ZnBi2GeO6 (R3)

ZnBi2GeO6 was built from ZnBi2SnO6 (R3; itself made from BiFeO3 by substitution) by replacing Sn by Ge.

Method
VASP relaxed the cell in PBEsol, with PBE PAW potentials (O, Zn, Ge_d, Bi_d), a 520 eV cutoff, Gaussian smearing of 0.02 eV. That geometry also served for the hybrid HSEsol (VASP). A copy was also relaxed with the machine-learned potential MACE-MPA-0.

Computing times, on virtual CPUs of a shared server
Method | k-points | One run
PBEsol (VASP) | 5×5×5 | 2.3 min on 1 CPU
r2SCAN (VASP) | 5×5×5 | 4.8 min on 2 CPUs
HSEsol (VASP) | 3×3×3 | 3 min on 6 CPUs
MACE-MPA-0 | n/a | under 1 s on 1 CPU
One run is the wall time to compute the 10-atom cell from scratch, at fixed geometry with those k-points, plus any analysis of its bands, orbitals and charges, which differs between methods.

The HSEsol k-mesh misses a band edge, which was reached by a step of 0.54 eV along the PBEsol bands. Spin-orbit coupling is left out of the properties listed below, though the crystal holds Bi.

Structure
The crystal is trigonal (R3). Its primitive cell in POSCAR format:
ZnBi2GeO6
1.0
0 -3.207 -4.5639
-2.7773 1.6035 -4.5639
2.7773 1.6035 -4.5639
O Zn Ge Bi
6 1 1 2
Direct
0.1158 0.9847 0.5479
0.5479 0.1158 0.9847
0.9847 0.5479 0.1158
0.0805 0.4517 0.6012
0.6012 0.0805 0.4517
0.4517 0.6012 0.0805
0.7715 0.7715 0.7715
0.2837 0.2837 0.2837
0.5057 0.5057 0.5057
0.0034 0.0034 0.0034

Stability
At 0 K, PBEsol finds no imaginary vibration at the zone centre, though MACE-MPA-0 finds almost no stiffness against one strain.

Properties
Band gap (eV): PBEsol gives 3.01, HSEsol gives 4.25
Formation energy (eV/atom): PBEsol gives −1.473, MACE-MPA-0 gives −1.523
Volume per atom (Å³): PBEsol gives 12.20, MACE-MPA-0 gives 12.84
Harmonic-mean electron mass (m_e): PBEsol gives 0.711

In PBEsol the gap is indirect; the valence edge is mainly O p; the conduction edge is mainly Bi p and O p. Local-orbital PBE in the program CP2K disagrees on the harmonic-mean electron mass, giving 0.955 m_e.